Relaxed structures: Fe2Ni3Ge

Hydrostatic pressure was applied to Fe2Ni3Ge. The atoms and the lattice relaxed at each pressure.

Fe2Ni3Ge (P-3m1), spin-polarized, relaxed in PBEsol (VASP):
{"group": "P-3m1", "cell": {"a": 3.971, "c": 9.855}, "sites": [["Fe", "1a", 0, 0, 0], ["Fe", "1b", 0, 0, 0.5], ["Fe", "2d", "1/3", "2/3", 0.1036], ["Ge", "2d", "1/3", "2/3", 0.6191], ["Ni", "2c", 0, 0, 0.2463], ["Ni", "2d", "1/3", "2/3", 0.3616], ["Ni", "2d", "1/3", "2/3", 0.8625]]}

Fe2Ni3Ge (P-3m1), at 1.5 GPa, spin-polarized, relaxed in PBEsol (VASP):
{"group": "P-3m1", "cell": {"a": 3.961, "c": 9.828}, "sites": [["Fe", "1a", 0, 0, 0], ["Fe", "1b", 0, 0, 0.5], ["Fe", "2d", "1/3", "2/3", 0.103], ["Ge", "2d", "1/3", "2/3", 0.618], ["Ni", "2c", 0, 0, 0.2463], ["Ni", "2d", "1/3", "2/3", 0.3606], ["Ni", "2d", "1/3", "2/3", 0.8618]]}

Fe2Ni3Ge (P-3m1), at 3 GPa, spin-polarized, relaxed in PBEsol (VASP):
{"group": "P-3m1", "cell": {"a": 3.951, "c": 9.802}, "sites": [["Fe", "1a", 0, 0, 0], ["Fe", "1b", 0, 0, 0.5], ["Fe", "2d", "1/3", "2/3", 0.1025], ["Ge", "2d", "1/3", "2/3", 0.617], ["Ni", "2c", 0, 0, 0.2462], ["Ni", "2d", "1/3", "2/3", 0.3598], ["Ni", "2d", "1/3", "2/3", 0.861]]}

Fe2Ni3Ge (P-3m1), at 4.5 GPa, spin-polarized, relaxed in PBEsol (VASP):
{"group": "P-3m1", "cell": {"a": 3.941, "c": 9.777}, "sites": [["Fe", "1a", 0, 0, 0], ["Fe", "1b", 0, 0, 0.5], ["Fe", "2d", "1/3", "2/3", 0.102], ["Ge", "2d", "1/3", "2/3", 0.6162], ["Ni", "2c", 0, 0, 0.2462], ["Ni", "2d", "1/3", "2/3", 0.3591], ["Ni", "2d", "1/3", "2/3", 0.8604]]}
